Relaxed structures: CaCo2P2

Films of CaCo2P2 with (100) faces were cut to different thicknesses. Each has the bulk's composition, and bare surfaces. Indices refer to the conventional cell of the ordered crystal (I4/mmm). The in-plane lattice was held at the bulk's, and all atoms relaxed.

The (100) surface of CaCo2P2 (I4/mmm), 3.8 Å film, spin-polarized, relaxed in PBEsol (VASP):
10
Lattice="9.4229 0 0 0 3.7995 0 0 0 14.8999" pbc="T T F"
P 1.267 1.9 6.397
P 8.156 1.9 6.397
Ca 4.711 1.9 6.486
Co 2.184 0 6.726
Co 7.239 0 6.726
Co 2.528 1.9 8.174
Co 6.895 1.9 8.174
Ca 0 0 8.414
P 3.444 0 8.503
P 5.979 0 8.503

The (100) surface of CaCo2P2 (I4/mmm), 5.7 Å film, spin-polarized, relaxed in PBEsol (VASP):
15
Lattice="9.4229 0 0 0 3.7995 0 0 0 16.7998" pbc="T T F"
Ca 4.711 1.9 6.196
P 1.598 1.9 6.35
P 7.825 1.9 6.35
Co 2.36 0 6.698
Co 7.063 0 6.698
Ca 0 0 8.4
P 3.589 0 8.4
P 5.834 0 8.4
Co 2.524 1.9 8.4
Co 6.899 1.9 8.4
Co 2.36 0 10.102
Co 7.063 0 10.102
P 1.598 1.9 10.45
P 7.825 1.9 10.45
Ca 4.711 1.9 10.604

The (100) surface of CaCo2P2 (I4/mmm), 7.6 Å film, spin-polarized, relaxed in PBEsol (VASP):
20
Lattice="9.4229 0 0 0 3.7995 0 0 0 18.6997" pbc="T T F"
Ca 4.711 1.9 6.228
P 1.773 1.9 6.291
P 7.65 1.9 6.291
Co 2.52 0 6.738
Co 6.903 0 6.738
Ca 0 0 7.937
Co 2.488 1.9 8.443
Co 6.935 1.9 8.443
P 3.577 0 8.562
P 5.846 0 8.562
P 1.134 1.9 10.137
P 8.288 1.9 10.137
Co 2.224 0 10.257
Co 7.199 0 10.257
Ca 4.711 1.9 10.762
Co 2.192 1.9 11.961
Co 7.231 1.9 11.961
P 2.938 0 12.409
P 6.485 0 12.409
Ca 0 0 12.471
